Computed properties of BaCaTa2O6 (Fm-3m)

BaCaTa2O6 was modelled from BaSnO3 (Pm-3m) by replacing Sn by Ta, then replacing 50% of the Ba by Ca in an ordered pattern.

GPAW relaxed the cell in PBEsol, with GPAW's PBE PAW data sets, plane waves to 800 eV, Gaussian smearing of 0.1 eV. A copy was also relaxed with the machine-learned potential MACE-MPA-0.

Computing times, on virtual CPUs of a shared server
Method | k-points | One run
PBEsol (GPAW) | 8×8×8 | 3.7 min on 2 CPUs
MACE-MPA-0 | n/a | under 1 s on 1 CPU
One run is the wall time to compute the 10-atom cell from scratch, at fixed geometry with those k-points, plus any analysis of its bands, orbitals and charges, which differs between methods.

The density of states is a broadened average over interpolated bands, and can be 20% or more from the value at the Fermi level itself.

Formation energy (eV/atom): PBEsol gives −2.887, MACE-MPA-0 gives −2.944
Volume per atom (Å³): PBEsol gives 13.16, MACE-MPA-0 gives 13.55
Bulk modulus (GPa): MACE-MPA-0 gives 177
Density of states within 0.4 eV of E_F (states/eV per atom): PBEsol gives 0.23

It has no band gap in PBEsol, and the states at the Fermi level are mainly Ta d.

At 0 K, MACE-MPA-0 finds it unstable, with imaginary vibration at the zone centre (down to 125i cm⁻¹). Its PBEsol energy of mixing from BaTaO3 and CaTaO3 in the Pm-3m structure is +9 meV/atom.

data_BaCaTa2O6
_symmetry_space_group_name_H-M 'Fm-3m'
_symmetry_Int_Tables_number 225
_cell_length_a 8.074
_cell_length_b 8.074
_cell_length_c 8.074
_cell_angle_alpha 90
_cell_angle_beta 90
_cell_angle_gamma 90
loop_
_atom_site_label
_atom_site_fract_x
_atom_site_fract_y
_atom_site_fract_z
O1 0 0.25 0.25
Ta1 0.25 0.25 0.25
Ca1 0 0 0
Ba1 0 0 0.5